Crystal record: Cs3Rb5O4 (Cm)

Cs3Rb5O4 was modelled from Cs2O (R-3m) by replacing 62.5% of the Cs by Rb in an ordered pattern.

Method
The geometry is from PBEsol (GPAW, 800 eV cutoff) under symmetry constraints. Single-point runs followed with the hybrid HSE06 (VASP). Values from the machine-learned potential SevenNet-l3i5+D3(BJ) follow a separate relaxation.

Computing times, on virtual CPUs of a shared server
Method | k-points | One run
PBEsol (GPAW) | 4×4×4 | 5.3 min on 8 CPUs
r2SCAN (VASP) | 4×4×4 | not given
HSE06 (VASP) | 2×2×2 | not given
SevenNet-l3i5+D3(BJ) | n/a | under 1 s on 1 CPU
One run is the wall time to compute the 12-atom cell from scratch, at fixed geometry with those k-points, plus any analysis of its bands, orbitals and charges, which differs between methods.

Structure
data_Cs3Rb5O4
_symmetry_space_group_name_H-M 'Cm'
_symmetry_Int_Tables_number 8
_cell_length_a 13.911
_cell_length_b 8.294
_cell_length_c 8.184
_cell_angle_alpha 90
_cell_angle_beta 124.26
_cell_angle_gamma 90
loop_
_atom_site_label
_atom_site_fract_x
_atom_site_fract_y
_atom_site_fract_z
O1 0.9996 0 0.9979
O2 0.2516 0.2506 0.4991
O3 0.4994 0 0.0004
Cs1 0.7439 0 0.2597
Rb1 0.4862 0.2502 0.7697
Rb2 0.2347 0 0.2676
Cs2 0.2576 0 0.7378
Rb3 0.0159 0.2495 0.23
Cs3 0.7574 0 0.7387

Cs has 3 O at 2.79 to 2.82 Å; Rb has 3 O at 2.72 to 2.74 Å.

Properties
Property | PBEsol | HSE06 | SevenNet-l3i5+D3(BJ)
Band gap (eV) | 0.49 | 1.44 | n/a
Formation energy (eV/atom) | −0.993 | n/a | −1.051
Volume per atom (Å³) | 32.52 | n/a | 32.92
Bulk modulus (GPa) | n/a | n/a | 12

In PBEsol the gap is nearly direct in this ordered cell; the valence edge is mainly O p. Local-orbital LDA in the program CP2K disagrees on the volume per atom, giving 28.36 Å³.

Stability
At 0 K, SevenNet-l3i5+D3(BJ) finds no imaginary vibration at the zone centre.